Trigonal IrPtNi2Al4 from first principles

IrPtNi2Al4 was built from IrRhNi2Al4 (R-3m) by replacing Rh by Pt.

The geometry is from r2SCAN (our DFT code, 500 eV cutoff) under symmetry constraints. Values from the hybrid HSE06 (our DFT code), PBEsol (our DFT code) and the hybrid HISS+SOC (our DFT code) follow a separate relaxation.

Computing times, on virtual CPUs of a shared AMD EPYC server
Method | k-points | One run
r2SCAN (our DFT code) | 11×11×11 | 95 s on 1 CPU
PBEsol (our DFT code) | 11×11×11 | 77 s on 1 CPU
rSCAN (VASP) | 11×11×11 | not given
MS-PBEl (VASP) | 11×11×11 | not given
HSE06 (our DFT code) | 9×9×9 | 41 s on 8 CPUs
HISS+SOC (our DFT code) | 9×9×9 | 4.6 min on 16 CPUs
RPA@r2SCAN (VASP) | n/a | not given
One run is the wall time to compute the 8-atom cell from scratch, at fixed geometry with those k-points, plus any analysis of its bands, orbitals and charges, which differs between methods. The RPA's time for a cell covers about twenty starts of its program, on the primitive cell and several k-meshes, which count as one run.

The properties listed below are for a state with no moment on Ni. HSE06 tends to make a metal's bands too wide and its moments too large, so a GGA is often nearer to measurement. HISS+SOC tends to make a metal's bands too wide and its moments too large, so a GGA is often nearer to measurement. HISS is a doubly range-separated hybrid on PBE, with exact exchange only at middle range. The density of states is a broadened average over interpolated bands, and can be 20% or more from the value at the Fermi level itself.

The crystal is trigonal (R-3m). Its primitive cell in fractional coordinates:
a, b, c = 4.181, 4.181, 7.274 Å; α, β, γ = 106.7°, 90°, 120°
Al 0.8744 0.7488 0.6232
Al 0.1256 0.2512 0.3768
Al 0.6239 0.2478 0.8717
Al 0.3761 0.7522 0.1283
Ni 0.7532 0.5064 0.2596
Ni 0.2468 0.4936 0.7404
Pt 0 0 0
Ir 0.5 0 0.5

Formation energy (eV/atom): r2SCAN gives −0.847, HSE06 gives −0.920, PBEsol gives −0.803
Volume per atom (Å³): r2SCAN gives 12.98, HSE06 gives 12.97, PBEsol gives 12.94, HISS+SOC gives 12.82
Bulk modulus (GPa): r2SCAN gives 198, PBEsol gives 195
Density of states at E_F (states/eV per atom): r2SCAN gives 0.39, HSE06 gives 0.29, PBEsol gives 0.41, HISS+SOC gives 0.28
Shear modulus (GPa): r2SCAN gives 61, PBEsol gives 58
Debye temperature from elasticity (K): r2SCAN gives 356, PBEsol gives 346
Highest phonon at Γ (cm⁻¹): PBEsol gives 337

It has no band gap in r2SCAN. It has none in HSE06 or HISS+SOC either. The machine-learned potential PET-OMat-S disagrees on the shear modulus, giving 37 GPa.

At 0 K, PBEsol finds no imaginary vibration at the zone centre. The RPA's numerical error is about 5 meV per atom in a crystal with a clear gap and 15 in one without, or at times three times that, so it doesn't resolve smaller differences. Its formation energies count from magnetic elements whose own energies can be 0.1 to 0.2 eV per atom off. In RPA@r2SCAN (VASP), at the r2SCAN geometry, this crystal's formation energy from the elements is −0.794 eV/atom.